Relaxed structures: Cu2HgSiSe4

In Cu2HgSiSe4, one Si atom in 4 was replaced by Fe or Sn. All runs used one cell of 32 atoms, in which the atoms and the lattice relaxed.

Fe substituting for Si in Cu2HgSiSe4 (Pmn21), 1 in 4, spin-polarized, relaxed in r2SCAN (VASP):
32
Lattice="0 6.8296 6.6117 0 -6.8234 6.6053 8.0257 0.0031 6.6085" pbc="T T T"
Si 0 -2.217 3.31
Cu 1.969 1.141 3.343
Se 0 2.338 3.925
Se 1.831 -1.12 4.168
Hg 0 2.333 6.541
Hg 0 -4.346 6.574
Cu 2.002 -1.192 6.566
Cu 5.977 -1.156 6.645
Si 4.011 2.186 6.671
Se 3.997 -2.403 7.248
Se 2.178 -5.726 7.528
Se 2.204 1.054 7.536
Se 5.848 1.101 7.532
Se 0 -1.935 7.597
Se 0 4.822 7.624
Hg 3.897 -2.334 9.925
Fe 0 -2.179 9.95
Hg 4.128 4.493 9.928
Cu 6.057 1.144 9.952
Cu 2.039 1.182 9.957
Se 0 2.379 10.509
Se 6.194 -1.117 10.777
Se 1.843 -1.01 10.888
Se 6.183 5.816 10.892
Se 3.978 -4.817 10.967
Se 4.048 2.009 10.971
Cu 6.024 -1.189 13.175
Cu 2.049 -1.153 13.253
Si 4.015 2.189 13.28
Se 4.029 -2.399 13.856
Se 5.822 1.057 14.145
Cu 5.986 1.185 16.565

Fe substituting for Si in Cu2HgSiSe4 (Pmn21), 1 in 4, spin-polarized, relaxed in PBEsol (VASP):
32
Lattice="0 6.7757 6.5661 0 -6.7661 6.5561 7.9587 0.0048 6.5611" pbc="T T T"
Si 0 -2.206 3.28
Cu 1.937 1.143 3.312
Se 0 2.353 3.896
Se 1.826 -1.089 4.148
Hg 0 -4.302 6.514
Cu 1.978 -1.19 6.519
Hg 0 2.309 6.502
Cu 5.923 -1.141 6.594
Si 3.976 2.175 6.627
Se 3.96 -2.351 7.205
Se 2.136 -5.686 7.479
Se 2.166 1.023 7.489
Se 5.823 1.085 7.484
Se 0 4.788 7.54
Se 0 -1.919 7.569
Hg 3.878 -2.318 9.867
Fe 0 -2.147 9.883
Cu 6.022 1.148 9.873
Cu 2.025 1.168 9.879
Hg 4.081 4.453 9.872
Se 0 2.33 10.435
Se 6.132 -1.084 10.709
Se 1.813 -1.005 10.808
Se 6.146 5.766 10.813
Se 3.939 -4.788 10.863
Se 4.02 1.983 10.868
Cu 5.981 -1.185 13.08
Cu 2.036 -1.136 13.155
Si 3.983 2.179 13.188
Se 3.999 -2.346 13.766
Se 5.793 1.028 14.05
Cu 5.933 1.173 16.44

Sn substituting for Si in Cu2HgSiSe4 (Pmn21), 1 in 4, relaxed in r2SCAN (VASP):
32
Lattice="0 6.8741 6.6297 0 -6.8837 6.6397 8.0965 -0.0048 6.6347" pbc="T T T"
Si 0 -2.232 3.344
Cu 2.04 1.124 3.335
Se 0 2.158 4.022
Se 1.845 -1.14 4.183
Hg 0 -4.485 6.591
Cu 2.077 -1.177 6.587
Cu 6.034 -1.168 6.712
Si 4.047 2.214 6.693
Hg 0 2.378 6.683
Se 4.039 -2.427 7.28
Se 0 -1.963 7.458
Se 2.212 -5.767 7.563
Se 2.244 1.069 7.554
Se 5.885 1.112 7.558
Se 0 4.878 7.664
Hg 4.015 -2.423 9.947
Hg 4.082 4.456 9.942
Sn 0 -2.249 10.005
Cu 6.057 1.119 9.97
Cu 2.053 1.245 9.965
Se 0 2.397 10.531
Se 6.252 -1.145 10.817
Se 6.099 5.915 10.948
Se 4.018 -4.872 11.028
Se 1.998 -0.964 10.953
Se 4.079 2.007 11.023
Cu 6.02 -1.182 13.222
Cu 2.063 -1.173 13.347
Si 4.049 2.209 13.327
Se 4.058 -2.432 13.914
Se 5.853 1.064 14.188
Cu 6.043 1.241 16.6

Sn substituting for Si in Cu2HgSiSe4 (Pmn21), 1 in 4, relaxed in PBEsol (VASP):
32
Lattice="0 6.8291 6.5823 0 -6.8377 6.5912 8.0465 -0.0043 6.5868" pbc="T T T"
Si 0 -2.224 3.321
Cu 2.028 1.12 3.307
Se 0 2.113 4.004
Se 1.852 -1.119 4.156
Cu 2.067 -1.168 6.537
Hg 0 -4.446 6.554
Si 4.022 2.207 6.646
Hg 0 2.368 6.643
Cu 5.996 -1.16 6.664
Se 4.014 -2.379 7.234
Se 0 -1.936 7.383
Se 2.181 -5.74 7.512
Se 2.212 1.049 7.503
Se 5.866 1.094 7.507
Se 0 4.856 7.585
Hg 3.989 -2.412 9.885
Sn 0 -2.243 9.937
Cu 6.018 1.116 9.893
Cu 2.036 1.233 9.888
Hg 4.058 4.422 9.88
Se 0 2.351 10.465
Se 6.195 -1.123 10.743
Se 3.996 -4.851 10.922
Se 2 -0.945 10.881
Se 4.051 1.982 10.917
Se 6.046 5.888 10.876
Cu 5.979 -1.172 13.124
Si 4.025 2.203 13.233
Cu 2.051 -1.164 13.251
Se 4.033 -2.384 13.821
Se 5.835 1.045 14.09
Cu 6.01 1.229 16.475
